Relaxed structures: LaYO3

Biaxial strain was applied to LaYO3 in the (100) plane. Positive strain is tensile. Indices refer to the conventional cell of the ordered crystal (Imma). The atoms and the rest of the lattice relaxed, so that the only stress is the imposed one.

LaYO3 (Imma), relaxed in HSE06 (VASP):
{"group": "Imma", "cell": {"a": 5.996, "b": 8.675, "c": 5.906}, "sites": [["La", "4e", 0, 0.25, 0.4684], ["O", "4e", 0, 0.25, 0.8596], ["O", "8g", 0.25, 0.0814, 0.25], ["Y", "4a", 0, 0, 0]]}

LaYO3 (Imma), relaxed in PBEsol (VASP):
{"group": "Imma", "cell": {"a": 5.956, "b": 8.606, "c": 5.904}, "sites": [["La", "4e", 0, 0.25, 0.4691], ["O", "4e", 0, 0.25, 0.8603], ["O", "8g", 0.25, 0.0821, 0.25], ["Y", "4a", 0, 0, 0]]}

LaYO3 (Imma), -2% biaxial strain in the (100) plane, relaxed in HSE06 (VASP):
{"group": "Imma", "cell": {"a": 6.096, "b": 8.502, "c": 5.788}, "sites": [["La", "4e", 0, 0.25, 0.5324], ["O", "4e", 0, 0.25, 0.1403], ["O", "8g", 0.25, 0.0799, 0.75], ["Y", "4a", 0, 0, 0]]}

LaYO3 (Imma), -2% biaxial strain in the (100) plane, relaxed in PBEsol (VASP):
{"group": "Imma", "cell": {"a": 6.062, "b": 8.434, "c": 5.786}, "sites": [["La", "4e", 0, 0.25, 0.5318], ["O", "4e", 0, 0.25, 0.1399], ["O", "8g", 0.25, 0.0805, 0.75], ["Y", "4a", 0, 0, 0]]}

LaYO3 (Imma), -2% biaxial strain in the (100) plane, relaxed in r2SCAN (VASP):
{"group": "Imma", "cell": {"a": 6.108, "b": 8.498, "c": 5.818}, "sites": [["La", "4e", 0, 0.25, 0.531], ["O", "4e", 0, 0.25, 0.1398], ["O", "8g", 0.25, 0.0795, 0.75], ["Y", "4a", 0, 0, 0]]}

LaYO3 (Imma), -1% biaxial strain in the (100) plane, relaxed in HSE06 (VASP):
{"group": "Imma", "cell": {"a": 6.045, "b": 8.588, "c": 5.847}, "sites": [["La", "4e", 0, 0.25, 0.5319], ["O", "4e", 0, 0.25, 0.1404], ["O", "8g", 0.25, 0.0807, 0.75], ["Y", "4a", 0, 0, 0]]}

LaYO3 (Imma), -1% biaxial strain in the (100) plane, relaxed in PBEsol (VASP):
{"group": "Imma", "cell": {"a": 6.008, "b": 8.52, "c": 5.845}, "sites": [["La", "4e", 0, 0.25, 0.5312], ["O", "4e", 0, 0.25, 0.1399], ["O", "8g", 0.25, 0.0813, 0.75], ["Y", "4a", 0, 0, 0]]}

LaYO3 (Imma), -1% biaxial strain in the (100) plane, relaxed in r2SCAN (VASP):
{"group": "Imma", "cell": {"a": 6.057, "b": 8.585, "c": 5.877}, "sites": [["La", "4e", 0, 0.25, 0.5305], ["O", "4e", 0, 0.25, 0.1398], ["O", "8g", 0.25, 0.0803, 0.75], ["Y", "4a", 0, 0, 0]]}

LaYO3 (Imma), +1% biaxial strain in the (100) plane, relaxed in HSE06 (VASP):
{"group": "Imma", "cell": {"a": 5.948, "b": 8.762, "c": 5.966}, "sites": [["La", "4e", 0, 0.25, 0.5315], ["O", "4e", 0, 0.25, 0.1403], ["O", "8g", 0.25, 0.0821, 0.75], ["Y", "4a", 0, 0, 0]]}

LaYO3 (Imma), +1% biaxial strain in the (100) plane, relaxed in PBEsol (VASP):
{"group": "Imma", "cell": {"a": 5.906, "b": 8.692, "c": 5.963}, "sites": [["La", "4e", 0, 0.25, 0.5307], ["O", "4e", 0, 0.25, 0.1396], ["O", "8g", 0.25, 0.0828, 0.75], ["Y", "4a", 0, 0, 0]]}

LaYO3 (Imma), +1% biaxial strain in the (100) plane, relaxed in r2SCAN (VASP):
{"group": "Imma", "cell": {"a": 5.957, "b": 8.759, "c": 5.996}, "sites": [["La", "4e", 0, 0.25, 0.53], ["O", "4e", 0, 0.25, 0.1396], ["O", "8g", 0.25, 0.0818, 0.75], ["Y", "4a", 0, 0, 0]]}

LaYO3 (Imma), +2% biaxial strain in the (100) plane, relaxed in HSE06 (VASP):
{"group": "Imma", "cell": {"a": 5.901, "b": 8.849, "c": 6.025}, "sites": [["La", "4e", 0, 0.25, 0.5316], ["O", "4e", 0, 0.25, 0.1401], ["O", "8g", 0.25, 0.0828, 0.75], ["Y", "4a", 0, 0, 0]]}

LaYO3 (Imma), +2% biaxial strain in the (100) plane, relaxed in PBEsol (VASP):
{"group": "Imma", "cell": {"a": 5.857, "b": 8.778, "c": 6.022}, "sites": [["La", "4e", 0, 0.25, 0.5308], ["O", "4e", 0, 0.25, 0.1393], ["O", "8g", 0.25, 0.0835, 0.75], ["Y", "4a", 0, 0, 0]]}

LaYO3 (Imma), +2% biaxial strain in the (100) plane, relaxed in r2SCAN (VASP):
{"group": "Imma", "cell": {"a": 5.909, "b": 8.845, "c": 6.055}, "sites": [["La", "4e", 0, 0.25, 0.5301], ["O", "4e", 0, 0.25, 0.1393], ["O", "8g", 0.25, 0.0824, 0.75], ["Y", "4a", 0, 0, 0]]}

LaYO3 (Imma), +2% biaxial strain in the (100) plane, other dimensions held, relaxed in HSE06 (VASP):
{"group": "Imma", "cell": {"a": 5.996, "b": 8.849, "c": 6.025}, "sites": [["La", "4e", 0, 0.25, 0.533], ["O", "4e", 0, 0.25, 0.1425], ["O", "8g", 0.25, 0.0825, 0.75], ["Y", "4a", 0, 0, 0]]}

LaYO3 (Imma), +2% biaxial strain in the (100) plane, other dimensions held, relaxed in PBEsol (VASP):
{"group": "Imma", "cell": {"a": 5.956, "b": 8.778, "c": 6.022}, "sites": [["La", "4e", 0, 0.25, 0.5324], ["O", "4e", 0, 0.25, 0.1416], ["O", "8g", 0.25, 0.0832, 0.75], ["Y", "4a", 0, 0, 0]]}

LaYO3 (Imma), +2% biaxial strain in the (100) plane, other dimensions held, relaxed in r2SCAN (VASP):
{"group": "Imma", "cell": {"a": 6.006, "b": 8.845, "c": 6.055}, "sites": [["La", "4e", 0, 0.25, 0.5315], ["O", "4e", 0, 0.25, 0.1416], ["O", "8g", 0.25, 0.0822, 0.75], ["Y", "4a", 0, 0, 0]]}
